Relaxed structures: ThRu3B2

One point defect at a time was put into ThRu3B2: Ru-on-B antisite; Ru vacancy; Th vacancy. The perfect cell has 36 atoms. Its lattice was held, and the atoms relaxed.

ThRu3B2 (P6/mmm), relaxed in r2SCAN:
{"group": "P6/mmm", "cell": {"a": 5.516, "c": 3.074}, "sites": [["B", "2c", "1/3", "2/3", 0], ["Ru", "3g", 0, 0.5, 0.5], ["Th", "1a", 0, 0, 0]]}

ThRu3B2 (P6/mmm), relaxed in PBEsol:
{"group": "P6/mmm", "cell": {"a": 5.493, "c": 3.04}, "sites": [["B", "2c", "1/3", "2/3", 0], ["Ru", "3g", 0, 0.5, 0.5], ["Th", "1a", 0, 0, 0]]}

A neutral Ru-on-B antisite in ThRu3B2 (P6/mmm), 36-atom cell, relaxed in r2SCAN:
36
Lattice="-2.7579 4.7768 6.1477 -2.7579 -4.7768 6.1477 5.5157 0 6.1477" pbc="T T T"
Th 0.088 0.095 3.067
Ru -1.274 -2.283 4.179
Ru 2.761 -0.01 4.654
Ru -1.396 2.369 4.658
B -0.216 -3.051 6.139
Th 0.059 0.045 6.142
Ru -2.453 -2.032 6.15
Ru 1.348 -2.405 7.595
Ru 2.752 0.026 7.637
Ru -2.77 -0.023 7.672
Ru -1.372 2.38 7.665
Ru 1.412 2.471 7.698
Ru -1.241 -2.23 8.131
B 2.688 -1.557 9.078
B -2.663 1.476 9.127
Th 0.068 0.231 9.217
B -0.036 3.217 9.21
B 0.081 -3.353 9.259
B 2.752 1.56 9.251
B -2.82 -1.532 9.357
Ru 1.349 -2.382 10.551
Ru 2.741 -0.019 10.712
Ru -1.422 2.414 10.738
Ru 1.353 2.375 10.732
Ru -2.825 0.051 10.809
Ru -1.364 -2.348 10.867
B 0.042 -3.131 12.297
B -2.765 -1.574 12.299
Th -0.049 -0.033 12.262
B 2.732 1.53 12.278
B -0.046 3.149 12.284
Th 2.647 4.505 12.289
Ru 1.363 2.351 13.749
Ru -2.841 0.036 13.782
Ru 1.359 -2.384 14.041
Th -0.023 0.026 15.346

A neutral Ru-on-B antisite in ThRu3B2 (P6/mmm), 36-atom cell, relaxed in PBEsol:
36
Lattice="-2.7463 4.7567 6.0795 -2.7463 -4.7567 6.0795 5.4926 0 6.0795" pbc="T T T"
Th 0.084 0.058 3.038
Ru -1.294 -2.316 4.12
Ru 2.751 -0.011 4.62
Ru -1.395 2.366 4.6
B -0.248 -3.021 6.069
Ru -2.451 -1.999 6.086
Th 0.033 0.046 6.073
Ru 1.332 -2.392 7.514
Ru 2.742 0.029 7.546
Ru -2.752 -0.016 7.601
Ru -1.365 2.38 7.57
Ru 1.403 2.454 7.609
Ru -1.244 -2.242 8.049
B 2.668 -1.539 8.973
B -2.614 1.475 9.036
Th 0.063 0.216 9.112
B 2.728 1.55 9.146
B -0.037 3.211 9.11
B 0.094 -3.361 9.151
B -2.812 -1.508 9.255
Ru 1.34 -2.369 10.435
Ru 2.741 -0.018 10.589
Ru -1.422 2.411 10.628
Ru 1.344 2.363 10.615
Ru -1.359 -2.349 10.736
Ru -2.796 0.053 10.697
Th -0.018 -0.029 12.127
B 2.721 1.535 12.142
B 0.057 -3.103 12.162
B -2.746 -1.575 12.154
B -0.038 3.133 12.154
Th 2.66 4.534 12.151
Ru -2.818 0.032 13.613
Ru 1.36 2.342 13.599
Ru 1.354 -2.377 13.887
Th -0.047 -0.001 15.17

A neutral Ru vacancy in ThRu3B2 (P6/mmm), 36-atom cell, relaxed in r2SCAN:
{"group": "C2/m", "cell": {"a": 13.476, "b": 9.554, "c": 8.259, "beta": 113.94}, "sites": [["B", "8j", 0.0834, 0.3314, 0.4173], ["B", "8j", 0.0876, 0.1627, 0.9173], ["B", "8j", 0.2479, 0.3318, 0.2513], ["Ru", "2d", 0, 0.5, 0.5], ["Ru", "4e", 0.25, 0.25, 0], ["Ru", "4f", 0.25, 0.25, 0.5], ["Ru", "4i", 0.163, 0.5, 0.3275], ["Ru", "4i", 0.175, 0, 0.8312], ["Ru", "8j", 0.0803, 0.2419, 0.1609], ["Ru", "8j", 0.0851, 0.2488, 0.6652], ["Th", "4i", 0.0664, 0, 0.3854], ["Th", "4i", 0.0768, 0.5, 0.9011], ["Th", "4i", 0.2492, 0, 0.2521]]}

A neutral Ru vacancy in ThRu3B2 (P6/mmm), 36-atom cell, relaxed in PBEsol:
{"group": "C2/m", "cell": {"a": 13.342, "b": 9.513, "c": 8.193, "beta": 113.59}, "sites": [["B", "8j", 0.0831, 0.3315, 0.4169], ["B", "8j", 0.0865, 0.1589, 0.917], ["B", "8j", 0.2476, 0.331, 0.2507], ["Ru", "2d", 0, 0.5, 0.5], ["Ru", "4e", 0.25, 0.25, 0], ["Ru", "4f", 0.25, 0.25, 0.5], ["Ru", "4i", 0.1636, 0.5, 0.3294], ["Ru", "4i", 0.1745, 0, 0.8304], ["Ru", "8j", 0.0803, 0.2425, 0.1611], ["Ru", "8j", 0.0845, 0.2485, 0.6659], ["Th", "4i", 0.0713, 0, 0.3945], ["Th", "4i", 0.0778, 0.5, 0.903], ["Th", "4i", 0.2481, 0, 0.2482]]}

A neutral Th vacancy in ThRu3B2 (P6/mmm), 36-atom cell, relaxed in r2SCAN:
{"group": "R-3m", "cell": {"a": 9.554, "c": 18.443}, "sites": [["B", "18f", 0, 0.336, 0], ["B", "18g", 0, 0.3339, 0.5], ["Ru", "18h", 0.0002, 0.5001, 0.9127], ["Ru", "18h", 0.0013, 0.5007, 0.2546], ["Ru", "18h", 0.0082, 0.5041, 0.416], ["Th", "3b", 0, 0, 0.5], ["Th", "6c", 0, 0, 0.1362], ["Th", "6c", 0, 0, 0.323]]}

A neutral Th vacancy in ThRu3B2 (P6/mmm), 36-atom cell, relaxed in PBEsol:
{"group": "R-3m", "cell": {"a": 9.513, "c": 18.239}, "sites": [["B", "18f", 0, 0.3363, 0], ["B", "18g", 0, 0.3339, 0.5], ["Ru", "18h", 0.0001, 0.5, 0.0866], ["Ru", "18h", 0.0014, 0.5007, 0.2537], ["Ru", "18h", 0.0078, 0.5039, 0.4158], ["Th", "3b", 0, 0, 0.5], ["Th", "6c", 0, 0, 0.1365], ["Th", "6c", 0, 0, 0.3228]]}
